Relaxed structures: Sc3CuSiS7

Shear strain was applied to Sc3CuSiS7 between [1-100] and [11-20]. The strain is the decrease of the right angle between them, in hundredths of a radian. Only the atoms relaxed in the strained cells.

Sc3CuSiS7 (P63), relaxed in r2SCAN (VASP):
{"group": "P6_3", "cell": {"a": 9.366, "c": 5.791}, "sites": [["Cu", "2a", 0, 0, 0.4023], ["S", "2b", "1/3", "2/3", 0.239], ["S", "6c", 0.0978, 0.5284, 0.7654], ["S", "6c", 0.1199, 0.8533, 0.439], ["Sc", "6c", 0.1508, 0.7885, 0.0206], ["Si", "2b", "1/3", "2/3", 0.6076]]}

Sc3CuSiS7 (P63), relaxed in PBEsol (VASP):
{"group": "P6_3", "cell": {"a": 9.263, "c": 5.647}, "sites": [["Cu", "2a", 0, 0, 0.4135], ["S", "2b", "1/3", "2/3", 0.2233], ["S", "6c", 0.0946, 0.5229, 0.7617], ["S", "6c", 0.1149, 0.8459, 0.4508], ["Sc", "6c", 0.1439, 0.7833, 0.0166], ["Si", "2b", "1/3", "2/3", 0.5999]]}

Sc3CuSiS7 (P63), +1.12% shear strain between [1-100] and [11-20], relaxed in r2SCAN (VASP):
{"group": "P2_1", "cell": {"a": 9.318, "b": 5.791, "c": 9.363, "beta": 119.52}, "sites": [["Cu", "2a", 0.0004, 0.0964, 0.9995], ["S", "2a", 0.0985, 0.2342, 0.5294], ["S", "2a", 0.1196, 0.5612, 0.8527], ["S", "2a", 0.1464, 0.5607, 0.266], ["S", "2a", 0.2671, 0.0606, 0.1198], ["S", "2a", 0.3339, 0.7613, 0.6666], ["S", "2a", 0.4302, 0.2357, 0.9021], ["S", "2a", 0.4731, 0.2349, 0.5701], ["Sc", "2a", 0.1516, 0.9792, 0.7887], ["Sc", "2a", 0.2131, 0.9791, 0.3628], ["Sc", "2a", 0.3613, 0.4799, 0.1495], ["Si", "2a", 0.3336, 0.3927, 0.6671]]}

Sc3CuSiS7 (P63), +1.12% shear strain between [1-100] and [11-20], relaxed in PBEsol (VASP):
{"group": "P2_1", "cell": {"a": 9.218, "b": 5.648, "c": 9.263, "beta": 119.52}, "sites": [["Cu", "2a", 0.0002, 0.0866, 0.9995], ["S", "2a", 0.0949, 0.2379, 0.5238], ["S", "2a", 0.115, 0.5498, 0.8458], ["S", "2a", 0.1535, 0.5492, 0.2683], ["S", "2a", 0.2693, 0.0488, 0.1149], ["S", "2a", 0.3339, 0.7767, 0.6664], ["S", "2a", 0.4279, 0.2389, 0.9051], ["S", "2a", 0.478, 0.238, 0.572], ["Sc", "2a", 0.1448, 0.983, 0.7837], ["Sc", "2a", 0.2171, 0.9833, 0.3608], ["Sc", "2a", 0.36, 0.4836, 0.1434], ["Si", "2a", 0.3333, 0.4001, 0.667]]}

Sc3CuSiS7 (P63), +2.25% shear strain between [1-100] and [11-20], relaxed in r2SCAN (VASP):
{"group": "P2_1", "cell": {"a": 9.272, "b": 5.791, "c": 9.364, "beta": 119.03}, "sites": [["Cu", "2a", 0.0005, 0.0982, 0.9989], ["S", "2a", 0.0995, 0.2329, 0.5312], ["S", "2a", 0.1199, 0.5618, 0.8528], ["S", "2a", 0.1455, 0.5605, 0.2655], ["S", "2a", 0.2672, 0.0606, 0.1201], ["S", "2a", 0.3344, 0.7609, 0.6665], ["S", "2a", 0.4307, 0.2365, 0.9023], ["S", "2a", 0.4744, 0.2347, 0.5704], ["Sc", "2a", 0.1536, 0.9792, 0.7905], ["Sc", "2a", 0.2139, 0.9782, 0.3636], ["Sc", "2a", 0.3603, 0.4802, 0.1491], ["Si", "2a", 0.334, 0.3924, 0.6677]]}

Sc3CuSiS7 (P63), +2.25% shear strain between [1-100] and [11-20], relaxed in PBEsol (VASP):
{"group": "P2_1", "cell": {"a": 9.173, "b": 5.648, "c": 9.264, "beta": 119.03}, "sites": [["Cu", "2a", 0.0004, 0.0869, 0.999], ["S", "2a", 0.0954, 0.2374, 0.5251], ["S", "2a", 0.1152, 0.5504, 0.8456], ["S", "2a", 0.1527, 0.5492, 0.2677], ["S", "2a", 0.2696, 0.0485, 0.1151], ["S", "2a", 0.3346, 0.7765, 0.6663], ["S", "2a", 0.4278, 0.2397, 0.905], ["S", "2a", 0.4788, 0.2376, 0.5722], ["Sc", "2a", 0.1463, 0.9828, 0.7846], ["Sc", "2a", 0.2175, 0.9831, 0.3611], ["Sc", "2a", 0.3593, 0.4839, 0.1429], ["Si", "2a", 0.3334, 0.4, 0.6674]]}

Sc3CuSiS7 (P63), +3.38% shear strain between [1-100] and [11-20], relaxed in r2SCAN (VASP):
{"group": "P2_1", "cell": {"a": 9.226, "b": 5.791, "c": 9.364, "beta": 118.54}, "sites": [["Cu", "2a", 0.0005, 0.0993, 0.9981], ["S", "2a", 0.1004, 0.2316, 0.5335], ["S", "2a", 0.1202, 0.5624, 0.8528], ["S", "2a", 0.1445, 0.5602, 0.2651], ["S", "2a", 0.2673, 0.0606, 0.1206], ["S", "2a", 0.3349, 0.7607, 0.6666], ["S", "2a", 0.4314, 0.2374, 0.9027], ["S", "2a", 0.4755, 0.2344, 0.5708], ["Sc", "2a", 0.156, 0.9793, 0.7928], ["Sc", "2a", 0.2145, 0.9774, 0.3646], ["Sc", "2a", 0.3593, 0.4805, 0.1488], ["Si", "2a", 0.3345, 0.3921, 0.6685]]}

Sc3CuSiS7 (P63), +3.38% shear strain between [1-100] and [11-20], relaxed in PBEsol (VASP):
{"group": "P2_1", "cell": {"a": 9.128, "b": 5.648, "c": 9.264, "beta": 118.54}, "sites": [["Cu", "2a", 0.0005, 0.0874, 0.9985], ["S", "2a", 0.0958, 0.2368, 0.5266], ["S", "2a", 0.1155, 0.551, 0.8455], ["S", "2a", 0.1518, 0.5492, 0.2671], ["S", "2a", 0.2698, 0.0481, 0.1154], ["S", "2a", 0.3353, 0.7764, 0.6662], ["S", "2a", 0.4279, 0.2405, 0.9051], ["S", "2a", 0.4796, 0.2371, 0.5725], ["Sc", "2a", 0.1479, 0.9827, 0.7858], ["Sc", "2a", 0.2177, 0.9829, 0.3616], ["Sc", "2a", 0.3587, 0.484, 0.1425], ["Si", "2a", 0.3336, 0.3999, 0.6679]]}
